Crystal record: Li3NbSe3Te (R3m)

Li3NbSe3Te was modelled from Cu3NbSe3Te (R3m) by replacing Cu by Li.

Structure relaxed by r2SCAN in our DFT code. Also run on that structure: the hybrid HSE06 (VASP). Relaxed separately: PBEsol (our DFT code) and the machine-learned potential PET-OMAD-S.

Computing times, on virtual CPUs of a shared AMD EPYC server
Method | k-points | One run
r2SCAN (our DFT code) | 5×5×5 | 62 s on 1 CPU
PBEsol (our DFT code) | 5×5×5 | 34 s on 1 CPU
MGGAC (VASP) | 5×5×5 | not given
HISS (our DFT code) | 3×3×3 | 69 s on 1 CPU
HSE06 (VASP) | 3×3×3 | not given
PET-OMAD-S | n/a | under 1 s on 1 CPU
One run is the wall time to compute the 8-atom cell from scratch, at fixed geometry with those k-points, plus any analysis of its bands, orbitals and charges, which differs between methods.

Spin-orbit coupling is left out of the properties listed below, though the crystal holds Te.

{"space_group": "R3m (No. 160, hexagonal axes)", "abc_angstrom": [9.173, 9.173, 10.539], "angles": [90, 90, 120], "sites": [["Li", "9b", 0.3414, 0.1707, 0.3329], ["Se", "9b", 0.284, 0.142, 0.0908], ["Nb", "3a", 0, 0, 0.1696], ["Te", "3a", 0, 0, 0.4185]]}

Property | r2SCAN | HSE06 | PBEsol | PET-OMAD-S
Band gap (eV) | 2.27 | 2.81 | 1.97 | n/a
Formation energy (eV/atom) | −1.083 | n/a | −0.872 | −0.870
Volume per atom (Å³) | 32.00 | n/a | 30.80 | 30.52
Mean static permittivity | 4.5 | n/a | 4.7 | n/a
Bulk modulus (GPa) | n/a | n/a | 9 | 9
Harmonic-mean electron mass (m_e) | 1.615 | n/a | 1.505 | n/a
Mean electronic permittivity | 3.57 | n/a | 3.89 | n/a
Shear modulus (GPa) | n/a | n/a | 5 | 5
Debye temperature from elasticity (K) | n/a | n/a | 128 | 133
Highest TO phonon at Γ (cm⁻¹) | 403 | n/a | 406 | 402

In r2SCAN the gap is indirect; the valence edge is mainly Se p and Te p; the conduction edge is mainly Nb d. mBJ in the program VASP has no result, as it failed a test of convergence.

At 0 K, r2SCAN finds no imaginary vibration at the zone centre.